Relaxed structures: Ru3Ir2NiAl2

The outermost plane of Al on both faces of a (110) film of Ru3Ir2NiAl2 was replaced by Ti, Cu or Ga. The film has 32 atoms in its cell. They relaxed, at the in-plane lattice that an earlier step gave it.

A (110) film of Ru3Ir2NiAl2, about 8 Å thick (on the ordered crystal's own axes), relaxed in PBEsol:
32
Lattice="14.0566 0 0 0 3.8611 0 0 0 18.7888" pbc="T T F"
Al 5.504 1.931 6.312
Al 8.552 1.931 6.312
Ru 3.8 0 6.545
Ru 10.256 0 6.545
Ni 7.028 0 6.555
Ru 0 0 6.655
Ir 1.883 1.931 6.657
Ir 12.173 1.931 6.657
Ir 1.923 0 8.416
Al 5.493 0 8.392
Al 8.563 0 8.392
Ir 12.134 0 8.416
Ru 0 1.931 8.382
Ru 3.754 1.931 8.389
Ni 7.028 1.931 8.442
Ru 10.302 1.931 8.389
Ni 7.028 0 10.346
Ru 0 0 10.406
Ru 3.754 0 10.4
Ru 10.302 0 10.4
Ir 1.923 1.931 10.373
Al 5.493 1.931 10.397
Al 8.563 1.931 10.397
Ir 12.134 1.931 10.373
Ir 1.883 0 12.131
Ir 12.173 0 12.131
Ru 0 1.931 12.134
Ru 3.8 1.931 12.244
Ni 7.028 1.931 12.234
Ru 10.256 1.931 12.244
Al 5.504 0 12.476
Al 8.552 0 12.476

A (110) film of Ru3Ir2NiAl2, about 8 Å thick (on the ordered crystal's own axes), with Ti for the outermost Al, relaxed in PBEsol:
32
Lattice="14.0566 0 0 0 3.8611 0 0 0 19.1636" pbc="T T F"
Ti 5.367 1.931 6.424
Ti 8.689 1.931 6.424
Ru 3.807 0 6.738
Ni 7.028 0 6.7
Ru 10.25 0 6.738
Ir 1.886 1.931 6.831
Ir 12.17 1.931 6.831
Ru 0 0 6.863
Ni 7.028 1.931 8.493
Ir 1.902 0 8.614
Al 5.522 0 8.583
Al 8.535 0 8.583
Ir 12.154 0 8.614
Ru 0 1.931 8.588
Ru 3.788 1.931 8.558
Ru 10.268 1.931 8.558
Ir 1.902 1.931 10.55
Ir 12.154 1.931 10.55
Ru 0 0 10.576
Ru 3.788 0 10.605
Ru 10.268 0 10.605
Al 5.522 1.931 10.581
Al 8.535 1.931 10.581
Ni 7.028 0 10.67
Ir 1.886 0 12.332
Ir 12.17 0 12.332
Ru 0 1.931 12.301
Ru 3.807 1.931 12.426
Ru 10.25 1.931 12.426
Ni 7.028 1.931 12.464
Ti 5.367 0 12.74
Ti 8.689 0 12.74

A (110) film of Ru3Ir2NiAl2, about 8 Å thick (on the ordered crystal's own axes), with Cu for the outermost Al, relaxed in PBEsol:
32
Lattice="14.0566 0 0 0 3.8611 0 0 0 19.1636" pbc="T T F"
Ru 3.707 0 6.725
Ru 10.349 0 6.725
Cu 5.531 1.931 6.693
Cu 8.525 1.931 6.693
Ru 0 0 6.832
Ni 7.028 0 6.767
Ir 1.911 1.931 6.858
Ir 12.145 1.931 6.858
Al 5.477 0 8.544
Al 8.58 0 8.544
Ir 1.897 0 8.612
Ir 12.159 0 8.612
Ru 0 1.931 8.558
Ru 3.747 1.931 8.593
Ru 10.309 1.931 8.593
Ni 7.028 1.931 8.658
Ni 7.028 0 10.505
Ru 0 0 10.605
Ru 3.747 0 10.57
Ru 10.309 0 10.57
Ir 1.897 1.931 10.551
Al 5.477 1.931 10.619
Al 8.58 1.931 10.619
Ir 12.159 1.931 10.551
Ir 1.911 0 12.305
Ir 12.145 0 12.305
Ru 0 1.931 12.332
Ru 3.707 1.931 12.438
Ni 7.028 1.931 12.397
Ru 10.349 1.931 12.438
Cu 5.531 0 12.47
Cu 8.525 0 12.47

A (110) film of Ru3Ir2NiAl2, about 8 Å thick (on the ordered crystal's own axes), with Ga for the outermost Al, relaxed in PBEsol:
32
Lattice="14.0566 0 0 0 3.8611 0 0 0 19.1636" pbc="T T F"
Ga 5.493 1.931 6.444
Ga 8.563 1.931 6.444
Ru 3.81 0 6.74
Ni 7.028 0 6.724
Ru 10.247 0 6.74
Ru 0 0 6.841
Ir 1.886 1.931 6.848
Ir 12.171 1.931 6.848
Ir 1.925 0 8.605
Al 5.502 0 8.582
Al 8.554 0 8.582
Ir 12.132 0 8.605
Ru 0 1.931 8.565
Ru 3.752 1.931 8.582
Ni 7.028 1.931 8.631
Ru 10.305 1.931 8.582
Ni 7.028 0 10.533
Ru 0 0 10.599
Ru 3.752 0 10.582
Ru 10.305 0 10.582
Ir 1.925 1.931 10.559
Al 5.502 1.931 10.582
Al 8.554 1.931 10.582
Ir 12.132 1.931 10.559
Ir 1.886 0 12.316
Ir 12.171 0 12.316
Ru 0 1.931 12.323
Ru 3.81 1.931 12.424
Ni 7.028 1.931 12.439
Ru 10.247 1.931 12.424
Ga 5.493 0 12.719
Ga 8.563 0 12.719
